Relaxed structures: Sc2InAlN4

In Sc2InAlN4, every In atom was replaced by Ga or Y. Each began in the structure of Sc2InAlN4, and the atoms and the lattice relaxed within its symmetry.

Sc2YAlN4 (P4/mmm), held on the lattice of Sc2InAlN4, relaxed in PBEsol (VASP):
{"group": "P4/mmm", "cell": {"a": 3.144, "c": 8.895}, "sites": [["Al", "1b", 0, 0, 0.5], ["N", "1c", 0.5, 0.5, 0], ["N", "1d", 0.5, 0.5, 0.5], ["N", "2g", 0, 0, 0.2722], ["Sc", "2h", 0.5, 0.5, 0.2667], ["Y", "1a", 0, 0, 0]]}
